Relaxed structures: HgSnCO

One point defect at a time was put into HgSnCO: C vacancy; Hg vacancy. The perfect cell has 64 atoms. Its lattice was held, and the atoms relaxed.

HgSnCO (R3m), relaxed in r2SCAN:
{"group": "R3m", "cell": {"a": 3.577, "c": 18.039}, "sites": [["C", "3a", 0, 0, 0.369], ["Hg", "3a", 0, 0, 0.4895], ["O", "3a", 0, 0, 0.89], ["Sn", "3a", 0, 0, 0.0015]]}

A neutral C vacancy in HgSnCO (R3m), 64-atom cell, relaxed in r2SCAN:
{"group": "R3m", "cell": {"a": 14.308, "c": 18.039}, "sites": [["C", "9b", 0.0011, 0.5006, 0.1294], ["C", "9b", 0.0834, 0.1668, 0.7974], ["C", "9b", 0.1668, 0.0834, 0.4648], ["C", "18c", 0.0859, 0.4187, 0.798], ["Hg", "3a", 0, 0, 0.0101], ["Hg", "9b", 0.0838, 0.1675, 0.6766], ["Hg", "9b", 0.1671, 0.3342, 0.3428], ["Hg", "9b", 0.1704, 0.0852, 0.3448], ["Hg", "18c", 0.0882, 0.4191, 0.6776], ["O", "3a", 0, 0, 0.6101], ["O", "9b", 0.0824, 0.1648, 0.2777], ["O", "9b", 0.1668, 0.3336, 0.9442], ["O", "9b", 0.1817, 0.0909, 0.9403], ["O", "18c", 0.0836, 0.4159, 0.2767], ["Sn", "3a", 0, 0, 0.4985], ["Sn", "9b", 0.0005, 0.5003, 0.4996], ["Sn", "9b", 0.081, 0.162, 0.1672], ["Sn", "9b", 0.1679, 0.084, 0.8301], ["Sn", "18c", 0.0838, 0.4163, 0.1654]]}

A neutral C vacancy in HgSnCO (R3m), 64-atom cell, relaxed in PBE:
{"group": "R3m", "cell": {"a": 14.472, "c": 18.197}, "sites": [["C", "9b", 0.0007, 0.5004, 0.1295], ["C", "9b", "1/12", 0.1667, 0.7973], ["C", "9b", 0.1668, 0.0834, 0.4642], ["C", "18c", 0.085, 0.4178, 0.7974], ["Hg", "3a", 0, 0, 0.0131], ["Hg", "9b", 0.0835, 0.167, 0.6769], ["Hg", "9b", 0.1673, 0.3346, 0.3433], ["Hg", "9b", 0.1702, 0.0851, 0.3445], ["Hg", "18c", 0.0878, 0.4189, 0.6775], ["O", "3a", 0, 0, 0.61], ["O", "9b", 0.0827, 0.1654, 0.2776], ["O", "9b", 0.1668, 0.3336, 0.9441], ["O", "9b", 0.1782, 0.0891, 0.9413], ["O", "18c", 0.0838, 0.4161, 0.2768], ["Sn", "3a", 0, 0, 0.4981], ["Sn", "9b", 0.0005, 0.5003, 0.4992], ["Sn", "9b", 0.0821, 0.1643, 0.1667], ["Sn", "9b", 0.1676, 0.0838, 0.8305], ["Sn", "18c", 0.084, 0.4167, 0.1653]]}

A neutral Hg vacancy in HgSnCO (R3m), 64-atom cell, spin-polarized, relaxed in r2SCAN:
{"group": "R3m", "cell": {"a": 14.308, "c": 18.039}, "sites": [["C", "3a", 0, 0, 0.1449], ["C", "9b", 0.0006, 0.5003, 0.1284], ["C", "9b", 0.0834, 0.1668, 0.7979], ["C", "9b", 0.1663, 0.0831, 0.4634], ["C", "18c", 0.0002, 0.2509, 0.1308], ["Hg", "9b", 0.0842, 0.1683, 0.6773], ["Hg", "9b", 0.1678, 0.3356, 0.3423], ["Hg", "9b", 0.1687, 0.0844, 0.3434], ["Hg", "18c", 0.0932, 0.4227, 0.6778], ["O", "3a", 0, 0, 0.6102], ["O", "9b", 0, 0.5, 0.6108], ["O", "9b", 0.0841, 0.1681, 0.2773], ["O", "9b", 0.1842, 0.0921, 0.9408], ["O", "18c", 0.0852, 0.4183, 0.2761], ["Sn", "3a", 0, 0, 0.4989], ["Sn", "9b", 0.0847, 0.1694, 0.1661], ["Sn", "9b", 0.1667, 0.3334, 0.8331], ["Sn", "9b", 0.1678, 0.0839, 0.8316], ["Sn", "18c", 0.0008, 0.2499, 0.4983]]}

A neutral Hg vacancy in HgSnCO (R3m), 64-atom cell, spin-polarized, relaxed in PBE:
{"group": "R3m", "cell": {"a": 14.472, "c": 18.197}, "sites": [["C", "3a", 0, 0, 0.1463], ["C", "9b", 0.0006, 0.5003, 0.1283], ["C", "9b", 0.0834, 0.1668, 0.7975], ["C", "9b", 0.1663, 0.0832, 0.463], ["C", "18c", 0.0002, 0.2507, 0.1305], ["Hg", "9b", 0.0841, 0.1683, 0.6773], ["Hg", "9b", 0.168, 0.336, 0.3426], ["Hg", "9b", 0.1692, 0.0846, 0.3435], ["Hg", "18c", 0.0939, 0.4234, 0.6779], ["O", "3a", 0, 0, 0.6102], ["O", "9b", 0.0003, 0.5001, 0.6109], ["O", "9b", 0.0844, 0.1687, 0.2779], ["O", "9b", 0.1819, 0.0909, 0.9412], ["O", "18c", 0.085, 0.4182, 0.2762], ["Sn", "3a", 0, 0, 0.4985], ["Sn", "9b", 0.0846, 0.1692, 0.1663], ["Sn", "9b", 0.1667, 0.3334, 0.8328], ["Sn", "9b", 0.1678, 0.0839, 0.8315], ["Sn", "18c", 0.0007, 0.2499, 0.4981]]}
